Relaxed structures: Ba3ZrTi2O9

Biaxial strain was applied to Ba3ZrTi2O9 in the (001) plane. Positive strain is tensile. Indices refer to the conventional cell of the ordered crystal (Amm2). On the cubic axes of the simpler crystal in which Ti and Zr aren't told apart, (001) is of the type {110}. The atoms and the rest of the lattice relaxed, so that the only stress is the imposed one.

Ba3ZrTi2O9 (Amm2), unstable to distortion according to a learned potential, relaxed in PBEsol (VASP):
{"group": "Amm2", "cell": {"a": 4.064, "b": 5.706, "c": 17.117}, "sites": [["Ba", "2a", 0, 0, 0.0033], ["Ba", "2a", 0, 0, 0.333], ["Ba", "2a", 0, 0, 0.6618], ["O", "2a", 0, 0, 0.1628], ["O", "2a", 0, 0, 0.5007], ["O", "2a", 0, 0, 0.8302], ["O", "4e", 0.5, 0.2402, 0.2446], ["O", "4e", 0.5, 0.2403, 0.4183], ["O", "4e", 0.5, 0.2493, 0.5814], ["Ti", "2b", 0.5, 0, 0.1652], ["Ti", "2b", 0.5, 0, 0.5013], ["Zr", "2b", 0.5, 0, 0.833]]}

Ba3ZrTi2O9 (Amm2), -1% biaxial strain in the (001) plane, relaxed in PBEsol (VASP):
{"group": "Amm2", "cell": {"a": 4.022, "b": 5.65, "c": 17.24}, "sites": [["Ba", "2a", 0, 0, 0.0039], ["Ba", "2a", 0, 0, 0.3336], ["Ba", "2a", 0, 0, 0.6624], ["O", "2a", 0, 0, 0.1624], ["O", "2a", 0, 0, 0.5005], ["O", "2a", 0, 0, 0.8277], ["O", "4e", 0.5, 0.2404, 0.2442], ["O", "4e", 0.5, 0.2409, 0.4181], ["O", "4e", 0.5, 0.2489, 0.581], ["Ti", "2b", 0.5, 0, 0.1663], ["Ti", "2b", 0.5, 0, 0.5025], ["Zr", "2b", 0.5, 0, 0.834]]}

Ba3ZrTi2O9 (Amm2), -0.5% biaxial strain in the (001) plane, relaxed in PBEsol (VASP):
{"group": "Amm2", "cell": {"a": 4.042, "b": 5.679, "c": 17.181}, "sites": [["Ba", "2a", 0, 0, 0.0036], ["Ba", "2a", 0, 0, 0.3334], ["Ba", "2a", 0, 0, 0.6621], ["O", "2a", 0, 0, 0.1626], ["O", "2a", 0, 0, 0.5006], ["O", "2a", 0, 0, 0.8289], ["O", "4e", 0.5, 0.2403, 0.2443], ["O", "4e", 0.5, 0.2406, 0.4181], ["O", "4e", 0.5, 0.249, 0.5811], ["Ti", "2b", 0.5, 0, 0.1659], ["Ti", "2b", 0.5, 0, 0.502], ["Zr", "2b", 0.5, 0, 0.8336]]}

Ba3ZrTi2O9 (Amm2), +0.5% biaxial strain in the (001) plane, relaxed in PBEsol (VASP):
{"group": "Amm2", "cell": {"a": 4.083, "b": 5.736, "c": 17.064}, "sites": [["Ba", "2a", 0, 0, 0.0032], ["Ba", "2a", 0, 0, 0.3328], ["Ba", "2a", 0, 0, 0.6616], ["O", "2a", 0, 0, 0.163], ["O", "2a", 0, 0, 0.5007], ["O", "2a", 0, 0, 0.8307], ["O", "4e", 0.5, 0.24, 0.2447], ["O", "4e", 0.5, 0.2402, 0.4183], ["O", "4e", 0.5, 0.2494, 0.5815], ["Ti", "2b", 0.5, 0, 0.1651], ["Ti", "2b", 0.5, 0, 0.501], ["Zr", "2b", 0.5, 0, 0.8328]]}

Ba3ZrTi2O9 (Amm2), +1% biaxial strain in the (001) plane, relaxed in PBEsol (VASP):
{"group": "Amm2", "cell": {"a": 4.103, "b": 5.764, "c": 17.014}, "sites": [["Ba", "2a", 0, 0, 0.0034], ["Ba", "2a", 0, 0, 0.3331], ["Ba", "2a", 0, 0, 0.6616], ["O", "2a", 0, 0, 0.163], ["O", "2a", 0, 0, 0.5006], ["O", "2a", 0, 0, 0.8305], ["O", "4e", 0.5, 0.2398, 0.2446], ["O", "4e", 0.5, 0.24, 0.4181], ["O", "4e", 0.5, 0.2491, 0.5813], ["Ti", "2b", 0.5, 0, 0.1655], ["Ti", "2b", 0.5, 0, 0.5013], ["Zr", "2b", 0.5, 0, 0.8331]]}

Ba3ZrTi2O9 (Amm2), +1% biaxial strain in the (001) plane, other dimensions held, relaxed in PBEsol (VASP):
{"group": "Amm2", "cell": {"a": 4.103, "b": 5.764, "c": 17.122}, "sites": [["Ba", "2a", 0, 0, 0.0041], ["Ba", "2a", 0, 0, 0.3344], ["Ba", "2a", 0, 0, 0.662], ["O", "2a", 0, 0, 0.1627], ["O", "2a", 0, 0, 0.5003], ["O", "2a", 0, 0, 0.829], ["O", "4e", 0.5, 0.2398, 0.2439], ["O", "4e", 0.5, 0.2404, 0.4174], ["O", "4e", 0.5, 0.248, 0.5805], ["Ti", "2b", 0.5, 0, 0.167], ["Ti", "2b", 0.5, 0, 0.5026], ["Zr", "2b", 0.5, 0, 0.8341]]}
